Trigonal NaLiMgMn3O8 from first principles

NaLiMgMn3O8 was built from Li2CoMn3O8 (R-3m) by replacing Co by Mg, then replacing 50% of the Li by Na in an ordered pattern.

How was it computed?
The DFT code relaxed the cell in PBE, with the DFT code's soft PAW datasets, plane waves to 420 eV, Gaussian smearing of 0.02 eV. That geometry also served for the hybrid HSE03.

Computing times, on virtual CPUs of a shared Intel Xeon (Granite Rapids) server
Method | k-points | One run
PBE | 6×6×6 | 3.7 min on 1 CPU
r2SCAN | 6×6×6 | 2.9 min on 2 CPUs
HSE03 | 3×3×3 | 2.9 min on 2 CPUs
One run is the wall time to compute the 14-atom cell from scratch, at fixed geometry with those k-points, plus any analysis of its bands, orbitals and charges, which differs between methods.

The HSE03 k-mesh misses a band edge, which was reached by a step of 0.15 eV along the PBE bands. The formation energy's elemental references include antiferromagnetic fcc Mn. Bulk NaLiMgMn3O8 was computed with parallel spins. At its relaxed geometry under PBE, the lower of two antiparallel starts ends within 15 meV per magnetic atom, so the true order is left open.

Where are the atoms?
The crystal is trigonal (R3m). Its primitive cell in extended XYZ format, in Å:
14
Lattice="2.9242 -1.6883 5.0814 0 3.3766 5.0814 -2.9242 -1.6883 5.0814" pbc="T T T"
Na 0 0 13.3
Li 0 0 1.494
O 0 0 11.165
O 0 0 4.111
O 0 -1.477 9.162
O -1.279 0.738 9.162
O 1.279 0.738 9.162
O -1.315 -0.759 6.183
O 1.315 -0.759 6.183
O 0 1.519 6.183
Mn -1.462 0.844 5.111
Mn 1.462 0.844 5.111
Mn 0 -1.688 5.111
Mg 0 0 7.65

What does the calculation predict?
Property | Method and value
Band gap (eV) | PBE gives 1.12, HSE03 gives 3.08
Formation energy (eV/atom) | PBE gives −1.937
Spin moment per atom (μB) | PBE gives 0.64, HSE03 gives 0.64
Volume per atom (Å³) | PBE gives 10.75

In PBE the valence edge is mainly O p and Mn d; the conduction edge is mainly Mn d.

What is known of its stability?
At 0 K, the machine-learned potential PET-OMat-S finds no imaginary vibration at the zone centre. Its PBE energy of mixing from Li2MgMn3O8 and Na2MgMn3O8 in the R-3m structure is +5 meV/atom.